Relaxed structures: Sc5SbBi4

In Sc5SbBi4, every Bi atom was replaced by P or As. Each began in the structure of Sc5SbBi4, and the atoms and the lattice relaxed within its symmetry.

Sc5SbBi4 (Immm), relaxed in vdW-DF3-opt1 (Quantum ESPRESSO):
{"group": "Immm", "cell": {"a": 4.183, "b": 5.918, "c": 20.942}, "sites": [["Bi", "4j", 0, 0.5, 0.1987], ["Bi", "4j", 0, 0.5, 0.3998], ["Sb", "2d", 0, 0.5, 0], ["Sc", "2a", 0, 0, 0], ["Sc", "4i", 0, 0, 0.2007], ["Sc", "4i", 0, 0, 0.4031]]}

Sc5SbBi4 (Immm), relaxed in r2SCAN+rVV10 (our DFT code):
{"group": "Immm", "cell": {"a": 4.211, "b": 5.958, "c": 21.079}, "sites": [["Bi", "4j", 0, 0.5, 0.1988], ["Bi", "4j", 0, 0.5, 0.3999], ["Sb", "2d", 0, 0.5, 0], ["Sc", "2a", 0, 0, 0], ["Sc", "4i", 0, 0, 0.2006], ["Sc", "4i", 0, 0, 0.4028]]}

Sc5SbBi4 (Immm), relaxed in HSE06 (our DFT code):
{"group": "Immm", "cell": {"a": 4.218, "b": 5.97, "c": 21.126}, "sites": [["Bi", "4j", 0, 0.5, 0.1987], ["Bi", "4j", 0, 0.5, 0.3999], ["Sb", "2d", 0, 0.5, 0], ["Sc", "2a", 0, 0, 0], ["Sc", "4i", 0, 0, 0.2006], ["Sc", "4i", 0, 0, 0.4028]]}

Sc5SbBi4 (Immm), relaxed in LDA (CP2K):
{"group": "Immm", "cell": {"a": 4.134, "b": 5.847, "c": 20.688}, "sites": [["Bi", "4j", 0, 0.5, 0.1988], ["Bi", "4j", 0, 0.5, 0.3999], ["Sb", "2d", 0, 0.5, 0], ["Sc", "2a", 0, 0, 0], ["Sc", "4i", 0, 0, 0.2006], ["Sc", "4i", 0, 0, 0.4029]]}

Sc5SbP4 (Immm), relaxed in LDA (CP2K):
{"group": "Immm", "cell": {"a": 3.717, "b": 5.35, "c": 18.913}, "sites": [["P", "4j", 0, 0.5, 0.2046], ["P", "4j", 0, 0.5, 0.3994], ["Sb", "2d", 0, 0.5, 0], ["Sc", "2a", 0, 0, 0], ["Sc", "4i", 0, 0, 0.1982], ["Sc", "4i", 0, 0, 0.3879]]}

Sc5SbAs4 (Immm), relaxed in PBEsol (our DFT code):
{"group": "Immm", "cell": {"a": 3.861, "b": 5.509, "c": 19.483}, "sites": [["As", "4j", 0, 0.5, 0.2035], ["As", "4j", 0, 0.5, 0.3997], ["Sb", "2d", 0, 0.5, 0], ["Sc", "2a", 0, 0, 0], ["Sc", "4i", 0, 0, 0.1985], ["Sc", "4i", 0, 0, 0.3913]]}

Sc5SbAs4 (Immm), relaxed in vdW-DF3-opt1 (Quantum ESPRESSO):
{"group": "Immm", "cell": {"a": 3.876, "b": 5.524, "c": 19.532}, "sites": [["As", "4j", 0, 0.5, 0.2033], ["As", "4j", 0, 0.5, 0.3996], ["Sb", "2d", 0, 0.5, 0], ["Sc", "2a", 0, 0, 0], ["Sc", "4i", 0, 0, 0.1986], ["Sc", "4i", 0, 0, 0.3916]]}

Sc5SbAs4 (Immm), relaxed in r2SCAN+rVV10 (our DFT code):
{"group": "Immm", "cell": {"a": 3.899, "b": 5.558, "c": 19.635}, "sites": [["As", "4j", 0, 0.5, 0.2033], ["As", "4j", 0, 0.5, 0.3994], ["Sb", "2d", 0, 0.5, 0], ["Sc", "2a", 0, 0, 0], ["Sc", "4i", 0, 0, 0.1986], ["Sc", "4i", 0, 0, 0.3917]]}

Sc5SbAs4 (Immm), relaxed in HSE06 (our DFT code):
{"group": "Immm", "cell": {"a": 3.908, "b": 5.569, "c": 19.664}, "sites": [["As", "4j", 0, 0.5, 0.2034], ["As", "4j", 0, 0.5, 0.3994], ["Sb", "2d", 0, 0.5, 0], ["Sc", "2a", 0, 0, 0], ["Sc", "4i", 0, 0, 0.1985], ["Sc", "4i", 0, 0, 0.3917]]}

Sc5SbAs4 (Immm), relaxed in LDA (CP2K):
{"group": "Immm", "cell": {"a": 3.827, "b": 5.456, "c": 19.294}, "sites": [["As", "4j", 0, 0.5, 0.2034], ["As", "4j", 0, 0.5, 0.3997], ["Sb", "2d", 0, 0.5, 0], ["Sc", "2a", 0, 0, 0], ["Sc", "4i", 0, 0, 0.1986], ["Sc", "4i", 0, 0, 0.3914]]}
